Relaxed structures: Mo9PtNiCu

Biaxial strain was applied to Mo9PtNiCu in the (001) plane. Positive strain is tensile. The atoms and the rest of the lattice relaxed, so that the only stress is the imposed one.

Mo9PtNiCu (P4mm), +0.8% biaxial strain in the (001) plane, relaxed in PBEsol (VASP):
{"group": "P4mm", "cell": {"a": 3.906, "c": 11.452}, "sites": [["Cu", "1a", 0, 0, 0.6699], ["Mo", "1b", 0.5, 0.5, 0.3328], ["Mo", "1b", 0.5, 0.5, 0.6706], ["Mo", "1b", 0.5, 0.5, 0.9968], ["Mo", "2c", 0, 0.5, 0.1591], ["Mo", "2c", 0, 0.5, 0.5056], ["Mo", "2c", 0, 0.5, 0.8352], ["Ni", "1a", 0, 0, 0.9976], ["Pt", "1a", 0, 0, 0.3325]]}

Mo9PtNiCu (P4mm), +1.6% biaxial strain in the (001) plane, relaxed in PBEsol (VASP):
{"group": "P4mm", "cell": {"a": 3.937, "c": 11.308}, "sites": [["Cu", "1a", 0, 0, 0.67], ["Mo", "1b", 0.5, 0.5, 0.3328], ["Mo", "1b", 0.5, 0.5, 0.6709], ["Mo", "1b", 0.5, 0.5, 0.9966], ["Mo", "2c", 0, 0.5, 0.1589], ["Mo", "2c", 0, 0.5, 0.5057], ["Mo", "2c", 0, 0.5, 0.8353], ["Ni", "1a", 0, 0, 0.9973], ["Pt", "1a", 0, 0, 0.3325]]}

Mo9PtNiCu (P4mm), +2.4% biaxial strain in the (001) plane, relaxed in PBEsol (VASP):
{"group": "P4mm", "cell": {"a": 3.968, "c": 11.166}, "sites": [["Cu", "1a", 0, 0, 0.6701], ["Mo", "1b", 0.5, 0.5, 0.3328], ["Mo", "1b", 0.5, 0.5, 0.6711], ["Mo", "1b", 0.5, 0.5, 0.9965], ["Mo", "2c", 0, 0.5, 0.1587], ["Mo", "2c", 0, 0.5, 0.506], ["Mo", "2c", 0, 0.5, 0.8353], ["Ni", "1a", 0, 0, 0.997], ["Pt", "1a", 0, 0, 0.3326]]}

Mo9PtNiCu (P4mm), +2.4% biaxial strain in the (001) plane, relaxed in r2SCAN (VASP):
{"group": "P4mm", "cell": {"a": 3.991, "c": 11.242}, "sites": [["Cu", "1a", 0, 0, 0.6703], ["Mo", "1b", 0.5, 0.5, 0.3326], ["Mo", "1b", 0.5, 0.5, 0.6712], ["Mo", "1b", 0.5, 0.5, 0.9966], ["Mo", "2c", 0, 0.5, 0.1585], ["Mo", "2c", 0, 0.5, 0.5061], ["Mo", "2c", 0, 0.5, 0.8353], ["Ni", "1a", 0, 0, 0.9972], ["Pt", "1a", 0, 0, 0.3323]]}

Mo9PtNiCu (P4mm), +2.4% biaxial strain in the (001) plane, other dimensions held, relaxed in PBEsol (VASP):
{"group": "P4mm", "cell": {"a": 3.968, "c": 11.593}, "sites": [["Cu", "1a", 0, 0, 0.6697], ["Mo", "1b", 0.5, 0.5, 0.3326], ["Mo", "1b", 0.5, 0.5, 0.6704], ["Mo", "1b", 0.5, 0.5, 0.9972], ["Mo", "2c", 0, 0.5, 0.1595], ["Mo", "2c", 0, 0.5, 0.505], ["Mo", "2c", 0, 0.5, 0.8354], ["Ni", "1a", 0, 0, 0.9979], ["Pt", "1a", 0, 0, 0.3324]]}
